Computed properties of Rh4LiGaGe2 (P4/mmm)

This crystal was derived from Co2GaGe (Fm-3m) by making a 1 + 1 superlattice of Ga and Li (001) planes (on the ordered crystal's own axes), then replacing Co by Rh.

Structure relaxed by r2SCAN in the program VASP. Also run on that structure: the hybrid HSE06 (VASP). Relaxed separately: the machine-learned potential PET-OMat-S.

Computing times, on virtual CPUs of a shared Intel Xeon server
Method | k-points | One run
r2SCAN (VASP) | 9×9×7 | not given
r2SCAN (GPAW) | 9×9×7 | 1.9 min on 8 CPUs
SCAN (VASP) | 9×9×7 | not given
HSE06 (VASP) | 8×8×6 | not given
PET-OMat-S | n/a | under 1 s on 1 CPU
PBEsol+DMFT (w2dynamics) | 10×10×8 | not given
One run is the wall time to compute the 8-atom cell from scratch, at fixed geometry with those k-points, plus any analysis of its bands, orbitals and charges, which differs between methods. HSE06 (VASP) takes its exact exchange from every second k-point along each axis. DMFT's k-points and times are for primitive cells, which can have fewer atoms, and one run covers its bands and all the iterations of its loop.

HSE06 tends to make a metal's bands too wide and its moments too large, so a GGA is often nearer to measurement. The density of states is a broadened average over interpolated bands, and can be 20% or more from the value at the Fermi level itself.

The crystal is tetragonal (P4/mmm). Its primitive cell in extended XYZ format, in Å:
8
Lattice="0 -4.2188 0 -4.2188 0 0 0 0 -5.9448" pbc="T T T"
Rh -2.109 0 -4.438
Rh 0 -2.109 -1.507
Rh 0 -2.109 -4.438
Rh -2.109 0 -1.507
Li 0 0 0
Ga -2.109 -2.109 -2.972
Ge -2.109 -2.109 0
Ge 0 0 -2.972

Method | Formation energy (eV/atom) | Volume per atom (Å³) | Bulk modulus (GPa) | Density of states at E_F (states/eV per atom)
r2SCAN | −0.618 | 13.23 | n/a | 0.41
HSE06 | n/a | n/a | n/a | 0.27
PET-OMat-S | −0.590 | 13.62 | 167 | n/a

It has no band gap in r2SCAN, and the states at the Fermi level are mainly Rh d. It has none in HSE06 either. Dynamical mean-field theory (PBEsol+DMFT in w2dynamics; U = 4.5 eV and J = 0.67 eV on Rh d) describes the paramagnet at 600 K. Such results depend on U and J. The paramagnet is a Fermi liquid. It has a mass enhancement of 1.1 and no large unscreened d moment.

At 0 K, PET-OMat-S finds no imaginary vibration in a supercell of 64 atoms.